Relaxed structures: MgH6Cu3O6Cl2

In MgH6Cu3O6Cl2, one O atom in 18 was replaced by F or P. All runs used one cell of 54 atoms, in which the atoms and the lattice relaxed.

MgH6Cu3O6Cl2 (P-3m1), spin-polarized, relaxed in HSE06:
{"group": "P-3m1", "cell": {"a": 6.274, "c": 5.806}, "sites": [["Cl", "2d", "1/3", "2/3", 0.6291], ["Cu", "3e", 0, 0.5, 0], ["H", "6i", 0.1992, 0.3984, 0.3144], ["Mg", "1a", 0, 0, 0], ["O", "6i", 0.1765, 0.3531, 0.1531]]}

MgH6Cu3O6Cl2 (P-3m1), spin-polarized, relaxed in PBEsol:
{"group": "P-3m1", "cell": {"a": 6.201, "c": 5.699}, "sites": [["Cl", "2d", "1/3", "2/3", 0.6158], ["Cu", "3e", 0, 0.5, 0], ["H", "6i", 0.2045, 0.4091, 0.3239], ["Mg", "1a", 0, 0, 0], ["O", "6i", 0.1761, 0.3523, 0.1582]]}

F substituting for O in MgH6Cu3O6Cl2 (P-3m1), 1 in 18, spin-polarized, relaxed in HSE06:
54
Lattice="6.2666 -0.0089 5.7812 -3.2246 5.4675 5.872 -3.1648 -5.3813 5.8237" pbc="T T T"
H 0.012 -2.164 3.892
H -1.847 1.149 3.902
H 1.92 1.23 3.946
O 0.004 -1.894 4.823
O -1.615 1.002 4.829
O 1.698 1.046 4.872
Mg 0 0.046 5.699
Cu 3.167 0.017 5.714
Cu -1.518 -2.722 5.757
Cu -1.619 2.691 5.792
Cu 1.629 2.708 5.92
O -3.11 -3.466 6.625
O -1.661 -0.966 6.609
O 4.633 -0.971 6.617
O 1.656 -0.907 6.589
O -0.018 1.922 6.663
O -1.565 4.462 6.679
H -1.897 -1.069 7.543
H 1.858 -1.013 7.53
H -3.133 -3.207 7.556
H 4.426 -1.046 7.558
H -0.049 2.133 7.607
H -1.375 4.332 7.619
Cl -0.037 -3.556 7.919
Cl 3.086 1.769 7.913
Cl -3.154 1.849 7.959
Cl -3.274 -1.655 9.282
Cl 3.081 -1.767 9.358
Cl -0.065 3.544 9.477
H 1.257 -4.38 9.682
H -4.482 1.12 9.791
H -1.944 1.093 9.843
H 2.993 3.187 9.789
H 0.038 -1.875 9.968
H 1.643 0.906 9.964
O 1.478 -4.502 10.614
O -4.703 1.001 10.725
O 3.048 3.448 10.72
O -1.766 0.997 10.789
O 0.061 -1.763 10.927
O 1.567 0.824 10.924
Cu 1.723 -2.611 11.464
Cu 3.135 -0.168 11.46
Cu -1.655 2.801 11.601
Cu -3.257 0.051 11.657
Cu 1.522 2.688 11.701
Mg -0.171 0.101 11.824
O -1.814 -0.913 12.573
O -0.12 2.025 12.55
H -2.045 -1.046 13.506
H -0.14 2.291 13.482
F 0.81 -0.466 13.634
H 1.569 -0.89 14.084
Mg -0.123 0.037 17.373

F substituting for O in MgH6Cu3O6Cl2 (P-3m1), 1 in 18, spin-polarized, relaxed in PBEsol:
54
Lattice="6.2112 -0.0162 5.6732 -3.1682 5.3911 5.7253 -3.1181 -5.3365 5.7016" pbc="T T T"
H 0.032 -2.21 3.762
H -1.865 1.159 3.762
H 1.955 1.213 3.821
O 0.023 -1.883 4.7
O -1.582 0.987 4.695
O 1.682 1.009 4.755
Cu -1.478 -2.71 5.645
Mg 0.012 0.03 5.59
Cu 3.135 -0.001 5.615
Cu -1.577 2.667 5.667
Cu 1.621 2.666 5.788
O -3.078 -3.44 6.504
O -1.64 -0.957 6.49
O 4.593 -0.961 6.531
O 1.641 -0.914 6.502
O -0.012 1.888 6.557
O -1.528 4.416 6.571
H -3.106 -3.122 7.442
H -1.924 -1.083 7.431
H 4.337 -1.066 7.48
H 1.88 -1.049 7.452
H -0.037 2.165 7.51
H -1.279 4.258 7.517
Cl -3.11 1.798 7.846
Cl -0.027 -3.47 7.868
Cl 3 1.719 7.862
Cl -3.212 -1.687 9.028
Cl 3.069 -1.76 9.144
Cl -0.052 3.52 9.198
H 1.204 -4.332 9.439
H -4.344 1.104 9.509
H 3.002 3.087 9.53
H -1.933 1.086 9.553
H 0.045 -1.998 9.674
H 1.747 0.946 9.662
O 1.48 -4.477 10.378
O -4.615 0.954 10.452
O -1.699 0.952 10.507
O 3.052 3.407 10.469
O 0.09 -1.798 10.642
O 1.601 0.81 10.632
Cu 1.739 -2.613 11.188
Cu 3.138 -0.174 11.199
Cu -1.603 2.734 11.345
Cu -3.179 0.019 11.391
Cu 1.539 2.64 11.444
Mg -0.107 0.055 11.541
O -1.751 -0.919 12.324
O -0.083 1.964 12.297
H -0.102 2.269 13.24
H -2.023 -1.081 13.266
F 0.877 -0.534 13.283
H 1.663 -0.966 13.767
Mg -0.07 0.004 17.009

F substituting for O in MgH6Cu3O6Cl2 (P-3m1), 1 in 18, spin-polarized, relaxed in r2SCAN:
54
Lattice="6.2289 -0.0137 5.7368 -3.1928 5.4197 5.8089 -3.1386 -5.3531 5.7758" pbc="T T T"
H 0.023 -2.17 3.832
H -1.838 1.143 3.837
H 1.919 1.21 3.887
O 0.011 -1.882 4.762
O -1.592 0.991 4.765
O 1.679 1.021 4.813
Mg 0.004 0.036 5.649
Cu -1.502 -2.712 5.705
Cu 3.144 0.008 5.673
Cu -1.596 2.676 5.731
Cu 1.612 2.686 5.853
O -3.087 -3.462 6.586
O -1.635 -0.96 6.567
O 4.609 -0.963 6.59
O 1.638 -0.906 6.56
O -0.016 1.896 6.62
O -1.554 4.435 6.637
H -3.101 -3.193 7.52
H -1.873 -1.073 7.504
H 1.848 -1.021 7.502
H 4.387 -1.046 7.531
H -0.046 2.129 7.564
H -1.344 4.297 7.577
Cl -0.03 -3.517 7.883
Cl -3.125 1.797 7.88
Cl 3.069 1.753 7.856
Cl -3.24 -1.667 9.202
Cl 3.063 -1.758 9.304
Cl -0.059 3.516 9.379
H 1.24 -4.361 9.582
H -4.425 1.097 9.665
H -1.919 1.072 9.722
H 2.987 3.15 9.673
H 0.047 -1.913 9.848
H 1.668 0.901 9.842
O 1.478 -4.49 10.515
O -4.663 0.97 10.6
O 3.042 3.429 10.605
O -1.728 0.967 10.67
O 0.066 -1.774 10.809
O 1.57 0.814 10.804
Cu 1.709 -2.619 11.38
Cu 3.129 -0.16 11.376
Cu -3.22 0.032 11.545
Cu -1.632 2.761 11.497
Cu 1.521 2.661 11.59
Mg -0.144 0.077 11.715
O -1.784 -0.914 12.479
O -0.108 1.988 12.457
H -2.028 -1.058 13.412
H -0.127 2.265 13.39
F 0.842 -0.503 13.477
H 1.604 -0.927 13.952
Mg -0.101 0.017 17.222

P substituting for O in MgH6Cu3O6Cl2 (P-3m1), 1 in 18, spin-polarized, relaxed in HSE06:
54
Lattice="6.4807 -0.1589 6.0465 -3.1294 5.3907 5.7766 -2.9926 -5.4724 5.9272" pbc="T T T"
H -1.696 0.977 3.988
H 0.097 -2.208 4.073
H 2.062 1.009 4.128
O -1.51 0.885 4.928
O 0.114 -1.974 5.01
O 1.867 0.854 5.064
Cu -1.481 2.638 5.805
Cu -1.445 -2.775 5.915
Cu 1.69 -2.752 5.896
Cu -3.02 -0.067 5.866
Mg 0.135 -0.051 5.889
Cu 3.325 -0.133 5.931
O -1.486 4.392 6.701
O -3.005 -3.579 6.804
O -1.513 -1.013 6.78
O 1.799 -1.019 6.822
O 0.073 1.848 6.767
O 4.78 -1.104 6.864
H -1.262 4.302 7.636
H -2.975 -3.348 7.743
H -1.707 -1.137 7.719
H 0.064 2.099 7.703
H 1.99 -1.18 7.755
H 4.544 -1.242 7.797
Cl -3.175 1.653 7.985
Cl 0.178 -3.707 8.102
Cl 3.333 1.778 8.124
H -4.111 -1.211 8.465
Cl 0.151 3.453 9.561
Cl 3.434 -1.976 9.651
Cl -2.619 -2.079 9.783
H -4.296 0.969 9.875
H -1.779 0.967 9.861
H 3.399 3.026 10.008
H 1.68 -4.566 10.054
H 0.407 -2.31 10.127
H 2.158 0.775 10.059
O -4.482 0.844 10.818
O -1.56 0.866 10.796
O 3.412 3.262 10.949
O 1.846 -4.695 10.995
O 1.908 0.719 10.992
O 0.355 -2.056 11.061
Cu -3.017 -0.104 11.732
Mg 0.037 -0.048 11.705
Cu -1.302 -2.842 11.847
Cu 1.779 2.525 11.77
Mg 3.331 5.209 11.797
Cu 1.9 -2.922 11.969
O -1.543 -1.044 12.627
O 0.117 1.849 12.563
P 1.819 -1.036 13.263
H 0.105 2.048 13.511
H -1.698 -1.106 13.579

P substituting for O in MgH6Cu3O6Cl2 (P-3m1), 1 in 18, spin-polarized, relaxed in PBEsol (doubtful):
54
Lattice="6.362 -0.1427 5.8717 -3.1324 5.3485 5.6878 -2.9953 -5.396 5.8048" pbc="T T T"
H -1.774 1.073 3.845
H 0.016 -2.198 3.912
H 2.046 1.015 3.969
O -1.542 0.917 4.79
O 0.051 -1.916 4.856
O 1.793 0.835 4.912
Cu 1.623 -2.707 5.736
Cu -3.018 -0.042 5.71
Mg 0.092 -0.026 5.745
Cu -1.513 2.645 5.726
Cu -1.474 -2.726 5.782
Cu 3.231 -0.127 5.803
O -1.595 -0.961 6.646
O -3.047 -3.48 6.713
O 4.681 -1.055 6.746
O 1.715 -0.996 6.706
O 0.013 1.832 6.662
O -1.516 4.367 6.664
H 1.959 -1.198 7.643
H -1.789 -1.116 7.606
H 0.027 2.143 7.606
H -1.215 4.232 7.597
H -2.98 -3.211 7.666
H 4.397 -1.23 7.684
Cl -3.261 1.602 7.92
Cl 3.265 1.786 8.037
Cl 0.188 -3.655 8.056
H -3.918 -1.276 8.231
Cl 3.296 -1.918 9.349
Cl 0.079 3.448 9.276
Cl -2.568 -2.038 9.489
H -1.94 1.009 9.588
H -4.318 1.005 9.662
H 3.286 3.011 9.736
H 1.502 -4.462 9.77
H 0.35 -2.357 9.85
H 2.127 0.853 9.762
O -1.639 0.887 10.522
O -4.541 0.862 10.617
O 1.736 -4.606 10.719
O 1.844 0.74 10.706
O 3.296 3.298 10.687
O 0.311 -2.037 10.794
Mg -0.049 -0.016 11.379
Cu -3.064 -0.062 11.53
Cu 1.671 2.552 11.512
Cu -1.377 -2.79 11.586
Mg 3.202 5.181 11.57
Cu 1.803 -2.867 11.68
O 0.039 1.827 12.308
O -1.565 -0.999 12.386
P 1.771 -1.011 12.9
H -1.76 -1.104 13.35
H 0.024 2.07 13.269

P substituting for O in MgH6Cu3O6Cl2 (P-3m1), 1 in 18, spin-polarized, relaxed in r2SCAN:
54
Lattice="6.4361 -0.1525 5.9954 -3.0984 5.3509 5.7224 -2.9764 -5.445 5.8765" pbc="T T T"
H -1.696 0.971 3.934
H 0.089 -2.202 4.018
H 2.063 0.99 4.074
O -1.497 0.872 4.876
O 0.106 -1.952 4.957
O 1.848 0.834 5.011
Cu 1.671 -2.737 5.847
Cu -3.005 -0.054 5.834
Mg 0.132 -0.053 5.846
Cu -1.469 2.623 5.758
Cu -1.446 -2.752 5.866
Cu 3.299 -0.14 5.893
O 0.074 1.833 6.725
O -1.471 4.376 6.656
O -2.999 -3.556 6.774
O 4.754 -1.096 6.829
O -1.499 -1.005 6.755
O 1.775 -1.018 6.792
H -1.228 4.277 7.59
H -2.953 -3.316 7.715
H 1.984 -1.191 7.725
H -1.695 -1.149 7.696
H 0.068 2.106 7.66
H 4.505 -1.248 7.761
Cl -3.116 1.693 7.93
Cl 0.198 -3.702 8.074
Cl 3.298 1.706 8.076
H -4.075 -1.228 8.384
Cl 0.159 3.443 9.454
Cl 3.408 -1.977 9.564
Cl -2.584 -2.083 9.68
H -1.784 0.979 9.733
H -4.263 0.978 9.762
H 2.174 0.795 9.925
H 3.388 3.002 9.89
H 1.647 -4.538 9.954
H 0.417 -2.357 10.012
O -4.458 0.836 10.705
O -1.543 0.856 10.666
O 3.398 3.258 10.83
O 1.831 -4.67 10.896
O 0.355 -2.065 10.941
O 1.892 0.722 10.854
Cu -2.993 -0.106 11.616
Mg 0.05 -0.057 11.562
Cu -1.297 -2.838 11.742
Cu 1.773 2.512 11.655
Mg 3.315 5.178 11.695
Cu 1.864 -2.917 11.889
O -1.519 -1.039 12.514
O 0.124 1.818 12.459
P 1.827 -1.05 13.119
H 0.112 2.029 13.41
H -1.687 -1.099 13.47
